Crystal record: Au2Ga5 (C2/c)

The starting structure is a calculated one from the Alexandria database (agm005531698).

Structure relaxed by PBEsol in a DFT program. Also run on that structure: the hybrid HSE06. Relaxed separately: r2SCAN.

Computing times, on virtual CPUs of a shared AMD EPYC server
Method | k-points | One run
PBEsol | 5×5×6 | 92 s on 1 CPU
r2SCAN | 5×5×6 | 1.7 min on 1 CPU
HSE06 | 5×5×6 | 80 s on 8 CPUs
One run is the wall time to compute the 14-atom cell from scratch, at fixed geometry with those k-points, plus any analysis of its bands, orbitals and charges, which differs between methods.

The relaxed crystal lies within 0.1 Å of the higher symmetry Ibam. In a test of crystals so near a higher symmetry, about one in twenty had stopped over 1 meV per atom short of its minimum. PBEsol: This metal's shear constants change too much with the k-mesh or smearing to give. HSE06 tends to make a metal's bands too wide and its moments too large, so a GGA is often nearer to measurement. The density of states is a broadened average over interpolated bands, and can be 20% or more from the value at the Fermi level itself.

The crystal is monoclinic (C2/c). Its primitive cell in extended XYZ format, in Å:
14
Lattice="7.3876 -3.4431 -0.0181 7.3876 3.4431 -0.0181 -1.7451 0 4.8051" pbc="T T T"
Ga 6.951 3.44 1.183
Ga 6.079 -3.44 3.586
Ga 7.569 -0.804 2.778
Ga 5.461 0.804 1.991
Ga 4.588 -0.804 4.394
Ga 8.442 0.804 0.375
Ga 1.864 0.716 3.394
Ga 11.166 -0.716 1.375
Ga 10.294 0.716 3.777
Ga 2.736 -0.716 0.991
Au 8.963 -1.774 0.562
Au 4.067 1.774 4.207
Au 4.94 -1.774 1.804
Au 8.09 1.774 2.965

At 0 K, PBEsol finds it unstable, with imaginary vibration at the zone centre (down to 35i cm⁻¹).

Property | PBEsol | HSE06 | r2SCAN
Formation energy (eV/atom) | −0.160 | n/a | −0.088
Volume per atom (Å³) | 17.45 | n/a | 17.78
Bulk modulus (GPa) | 88 | n/a | n/a
Density of states within 0.4 eV of E_F (states/eV per atom) | 0.27 | 0.22 | 0.25
Highest phonon at Γ (cm⁻¹) | 265 | n/a | 249

It has no band gap in PBEsol. It has none in HSE06 either. The machine-learned potential PET-MAD-S 1.6 has no result, as it relaxes the parent to another structure.